Relaxed structures: GeSiCSn

Hydrostatic pressure was applied to GeSiCSn. The atoms and the lattice relaxed at each pressure.

GeSiCSn (P3m1), unstable to distortion according to a learned potential, relaxed in PBEsol (VASP):
{"group": "P3m1", "cell": {"a": 3.68, "c": 18.675}, "sites": [["C", "1b", "1/3", "2/3", 0.6896], ["C", "1c", "2/3", "1/3", 0.2325], ["C", "1c", "2/3", "1/3", 0.5616], ["Ge", "1a", 0, 0, 0.3835], ["Ge", "1a", 0, 0, 0.8396], ["Ge", "1b", "1/3", "2/3", 0.054], ["Si", "1b", "1/3", "2/3", 0.7908], ["Si", "1c", "2/3", "1/3", 0.3342], ["Si", "1c", "2/3", "1/3", 0.6616], ["Sn", "1a", 0, 0, 0.5243], ["Sn", "1a", 0, 0, 0.9787], ["Sn", "1b", "1/3", "2/3", 0.1957]]}

GeSiCSn (P3m1), at 4 GPa, relaxed in PBEsol (VASP):
{"group": "P3m1", "cell": {"a": 3.621, "c": 18.508}, "sites": [["C", "1b", "1/3", "2/3", 0.6889], ["C", "1c", "2/3", "1/3", 0.2324], ["C", "1c", "2/3", "1/3", 0.5614], ["Ge", "1a", 0, 0, 0.3844], ["Ge", "1a", 0, 0, 0.8401], ["Ge", "1b", "1/3", "2/3", 0.055], ["Si", "1b", "1/3", "2/3", 0.7904], ["Si", "1c", "2/3", "1/3", 0.3341], ["Si", "1c", "2/3", "1/3", 0.6617], ["Sn", "1a", 0, 0, 0.5242], ["Sn", "1a", 0, 0, 0.978], ["Sn", "1b", "1/3", "2/3", 0.1956]]}

GeSiCSn (P3m1), at 8 GPa, relaxed in PBEsol (VASP):
{"group": "P3m1", "cell": {"a": 3.573, "c": 18.359}, "sites": [["C", "1b", "1/3", "2/3", 0.6884], ["C", "1c", "2/3", "1/3", 0.2322], ["C", "1c", "2/3", "1/3", 0.5615], ["Ge", "1a", 0, 0, 0.3851], ["Ge", "1a", 0, 0, 0.8407], ["Ge", "1b", "1/3", "2/3", 0.0555], ["Si", "1b", "1/3", "2/3", 0.7902], ["Si", "1c", "2/3", "1/3", 0.3339], ["Si", "1c", "2/3", "1/3", 0.662], ["Sn", "1a", 0, 0, 0.5242], ["Sn", "1a", 0, 0, 0.9775], ["Sn", "1b", "1/3", "2/3", 0.195]]}

GeSiCSn (P3m1), at 12 GPa, relaxed in PBEsol (VASP):
{"group": "P3m1", "cell": {"a": 3.313, "c": 20.433}, "sites": [["C", "1b", "1/3", "2/3", 0.6761], ["C", "1c", "2/3", "1/3", 0.2523], ["C", "1c", "2/3", "1/3", 0.561], ["Ge", "1a", 0, 0, 0.3982], ["Ge", "1a", 0, 0, 0.8308], ["Ge", "1b", "1/3", "2/3", 0.0794], ["Si", "1b", "1/3", "2/3", 0.7677], ["Si", "1c", "2/3", "1/3", 0.3391], ["Si", "1c", "2/3", "1/3", 0.6508], ["Sn", "1a", 0, 0, 0.5216], ["Sn", "1a", 0, 0, 0.9619], ["Sn", "1b", "1/3", "2/3", 0.2072]]}

GeSiCSn (P3m1), at 16 GPa, relaxed in PBEsol (VASP):
{"group": "P3m1", "cell": {"a": 3.468, "c": 18.326}, "sites": [["C", "1b", "1/3", "2/3", 0.6871], ["C", "1c", "2/3", "1/3", 0.2333], ["C", "1c", "2/3", "1/3", 0.5622], ["Ge", "1a", 0, 0, 0.3878], ["Ge", "1a", 0, 0, 0.8415], ["Ge", "1b", "1/3", "2/3", 0.0575], ["Si", "1b", "1/3", "2/3", 0.788], ["Si", "1c", "2/3", "1/3", 0.333], ["Si", "1c", "2/3", "1/3", 0.6618], ["Sn", "1a", 0, 0, 0.5242], ["Sn", "1a", 0, 0, 0.9754], ["Sn", "1b", "1/3", "2/3", 0.1943]]}
